Relaxed structures: SrLaAlO4

In SrLaAlO4, every Sr atom was replaced by Ca, Ba or Pb. Each began in the structure of SrLaAlO4, and the atoms and the lattice relaxed within its symmetry.

SrLaAlO4 (I4mm), relaxed in r2SCAN (VASP):
{"group": "I4mm", "cell": {"a": 3.766, "c": 12.508}, "sites": [["Al", "2a", 0, 0, 0.9947], ["La", "2a", 0, 0, 0.6416], ["O", "2a", 0, 0, 0.1603], ["O", "2a", 0, 0, 0.8374], ["O", "4b", 0, 0.5, 0.0042], ["Sr", "2a", 0, 0, 0.3578]]}

SrLaAlO4 (I4mm), relaxed in LDA (Quantum ESPRESSO):
{"group": "I4mm", "cell": {"a": 3.721, "c": 12.324}, "sites": [["Al", "2a", 0, 0, 0.9945], ["La", "2a", 0, 0, 0.642], ["O", "2a", 0, 0, 0.1613], ["O", "2a", 0, 0, 0.8364], ["O", "4b", 0, 0.5, 0.0038], ["Sr", "2a", 0, 0, 0.3581]]}

SrLaAlO4 (I4mm), relaxed in r2SCAN+rVV10 (VASP):
{"group": "I4mm", "cell": {"a": 3.756, "c": 12.483}, "sites": [["Al", "2a", 0, 0, 0.9947], ["La", "2a", 0, 0, 0.6418], ["O", "2a", 0, 0, 0.1605], ["O", "2a", 0, 0, 0.8372], ["O", "4b", 0, 0.5, 0.004], ["Sr", "2a", 0, 0, 0.3578]]}

CaLaAlO4 (I4mm), relaxed in r2SCAN (VASP):
{"group": "I4mm", "cell": {"a": 3.703, "c": 12.326}, "sites": [["Al", "2a", 0, 0, 0.9892], ["Ca", "2a", 0, 0, 0.3598], ["La", "2a", 0, 0, 0.6441], ["O", "2a", 0, 0, 0.169], ["O", "2a", 0, 0, 0.8363], ["O", "4b", 0, 0.5, 0.0007]]}

CaLaAlO4 (I4mm), relaxed in LDA (Quantum ESPRESSO):
{"group": "I4mm", "cell": {"a": 3.666, "c": 12.119}, "sites": [["Al", "2a", 0, 0, 0.99], ["Ca", "2a", 0, 0, 0.3599], ["La", "2a", 0, 0, 0.6441], ["O", "2a", 0, 0, 0.1694], ["O", "2a", 0, 0, 0.8356], ["O", "4b", 0, 0.5, 0.0004]]}

CaLaAlO4 (I4mm), relaxed in r2SCAN+rVV10 (VASP):
{"group": "I4mm", "cell": {"a": 3.694, "c": 12.302}, "sites": [["Al", "2a", 0, 0, 0.9893], ["Ca", "2a", 0, 0, 0.3597], ["La", "2a", 0, 0, 0.6442], ["O", "2a", 0, 0, 0.1692], ["O", "2a", 0, 0, 0.8363], ["O", "4b", 0, 0.5, 0.0007]]}

BaLaAlO4 (I4mm), relaxed in LDA (Quantum ESPRESSO):
{"group": "I4mm", "cell": {"a": 3.806, "c": 12.647}, "sites": [["Al", "2a", 0, 0, 0.9985], ["Ba", "2a", 0, 0, 0.3545], ["La", "2a", 0, 0, 0.6382], ["O", "2a", 0, 0, 0.1536], ["O", "2a", 0, 0, 0.8378], ["O", "4b", 0, 0.5, 0.0087]]}

BaLaAlO4 (I4mm), relaxed in r2SCAN+rVV10 (VASP):
{"group": "I4mm", "cell": {"a": 3.838, "c": 12.778}, "sites": [["Al", "2a", 0, 0, 0.9983], ["Ba", "2a", 0, 0, 0.3542], ["La", "2a", 0, 0, 0.6378], ["O", "2a", 0, 0, 0.1533], ["O", "2a", 0, 0, 0.8394], ["O", "4b", 0, 0.5, 0.0085]]}

PbLaAlO4 (I4mm), relaxed in r2SCAN (VASP):
{"group": "I4mm", "cell": {"a": 3.782, "c": 12.656}, "sites": [["Al", "2a", 0, 0, 0.9939], ["La", "2a", 0, 0, 0.6396], ["O", "2a", 0, 0, 0.1587], ["O", "2a", 0, 0, 0.8401], ["O", "4b", 0, 0.5, 0.0077], ["Pb", "2a", 0, 0, 0.3523]]}

PbLaAlO4 (I4mm), relaxed in LDA (Quantum ESPRESSO):
{"group": "I4mm", "cell": {"a": 3.74, "c": 12.471}, "sites": [["Al", "2a", 0, 0, 0.9937], ["La", "2a", 0, 0, 0.6402], ["O", "2a", 0, 0, 0.1595], ["O", "2a", 0, 0, 0.8386], ["O", "4b", 0, 0.5, 0.0078], ["Pb", "2a", 0, 0, 0.3522]]}

PbLaAlO4 (I4mm), relaxed in r2SCAN+rVV10 (VASP):
{"group": "I4mm", "cell": {"a": 3.766, "c": 12.578}, "sites": [["Al", "2a", 0, 0, 0.994], ["La", "2a", 0, 0, 0.641], ["O", "2a", 0, 0, 0.1586], ["O", "2a", 0, 0, 0.8393], ["O", "4b", 0, 0.5, 0.0065], ["Pb", "2a", 0, 0, 0.3541]]}

BaLaAlO4 (I4mm), held on the lattice of SrLaAlO4, relaxed in r2SCAN (VASP):
{"group": "I4mm", "cell": {"a": 3.766, "c": 12.508}, "sites": [["Al", "2a", 0, 0, 0.9979], ["Ba", "2a", 0, 0, 0.3543], ["La", "2a", 0, 0, 0.6399], ["O", "2a", 0, 0, 0.1542], ["O", "2a", 0, 0, 0.8381], ["O", "4b", 0, 0.5, 0.0079]]}

BaLaAlO4 (I4mm), held on the lattice of SrLaAlO4, relaxed in PBEsol (VASP):
{"group": "I4mm", "cell": {"a": 3.755, "c": 12.421}, "sites": [["Al", "2a", 0, 0, 0.9978], ["Ba", "2a", 0, 0, 0.3547], ["La", "2a", 0, 0, 0.6402], ["O", "2a", 0, 0, 0.1552], ["O", "2a", 0, 0, 0.8363], ["O", "4b", 0, 0.5, 0.0079]]}

BaLaAlO4 (I4mm), held on the lattice of SrLaAlO4, relaxed in LDA (Quantum ESPRESSO):
{"group": "I4mm", "cell": {"a": 3.721, "c": 12.324}, "sites": [["Al", "2a", 0, 0, 0.9977], ["Ba", "2a", 0, 0, 0.3546], ["La", "2a", 0, 0, 0.6404], ["O", "2a", 0, 0, 0.1545], ["O", "2a", 0, 0, 0.8368], ["O", "4b", 0, 0.5, 0.008]]}

BaLaAlO4 (I4mm), held on the lattice of SrLaAlO4, relaxed in r2SCAN+rVV10 (VASP):
{"group": "I4mm", "cell": {"a": 3.756, "c": 12.483}, "sites": [["Al", "2a", 0, 0, 0.9978], ["Ba", "2a", 0, 0, 0.3543], ["La", "2a", 0, 0, 0.6402], ["O", "2a", 0, 0, 0.1544], ["O", "2a", 0, 0, 0.8378], ["O", "4b", 0, 0.5, 0.0078]]}
